Crystal record: Na2ScSbTe4 (P2/m)

This crystal was derived from Na2ScSbSe4 (P2/m) by replacing Se by Te.

Method
The geometry is from r2SCAN (our DFT code, 500 eV cutoff) under symmetry constraints. Single-point runs followed with the hybrid HSE06 (VASP). Values from PBEsol (our DFT code) and the machine-learned potential MACE-MPA-0 follow a separate relaxation.

Computing times, on virtual CPUs of a shared AMD EPYC server
Method | k-points | One run
r2SCAN (our DFT code) | 4×6×4 | 74 s on 1 CPU
PBEsol (our DFT code) | 4×6×4 | 44 s on 1 CPU
revTPSS (VASP) | 4×6×4 | not given
MS0 (VASP) | 4×6×4 | not given
DD-r2SCANH (VASP) | 2×4×2 | not given
HSE06 (VASP) | 2×4×2 | not given
MACE-MPA-0 | n/a | under 1 s on 1 CPU
One run is the wall time to compute the 8-atom cell from scratch, at fixed geometry with those k-points, plus any analysis of its bands, orbitals and charges, which differs between methods. One run of DD-r2SCANH (VASP) leaves out the run for its permittivity.

Spin-orbit coupling is left out of the properties listed below, though the crystal holds Sb and Te.

Structure
Monoclinic, P2/m (No. 10), with a = 7.547 Å, b = 4.319 Å, c = 7.876 Å, β = 108.3°
Na 1a (0, 0, 0), 1e (1/2, 1/2, 0)
Sc 1f (0, 1/2, 1/2)
Te 2m (0.233, 0, 0.721), 2n (0.247, 1/2, 0.273)
Sb 1g (1/2, 0, 1/2)

Na has 6 Te at 3.20 to 3.29 Å; Sc has 6 Te at 2.96 to 2.98 Å; Sb has 6 Te at 3.05 to 3.06 Å.

Properties
Property | Method and value
Band gap (eV) | r2SCAN gives 1.23, HSE06 gives 1.44, PBEsol gives 0.96
Formation energy (eV/atom) | r2SCAN gives −0.978, PBEsol gives −0.810, MACE-MPA-0 gives −0.850
Volume per atom (Å³) | r2SCAN gives 30.46, PBEsol gives 29.56, MACE-MPA-0 gives 30.86
Mean static permittivity | r2SCAN gives 29.7
Bulk modulus (GPa) | PBEsol gives 33, MACE-MPA-0 gives 28
Harmonic-mean electron mass (m_e) | r2SCAN gives 0.209, PBEsol gives 0.173
Harmonic-mean hole mass (m_e) | r2SCAN gives 0.28, PBEsol gives 0.25
Mean electronic permittivity | r2SCAN gives 10.60

In r2SCAN the gap is indirect; the valence edge is mainly Te p.

Stability
At 0 K, r2SCAN finds no imaginary vibration at the zone centre.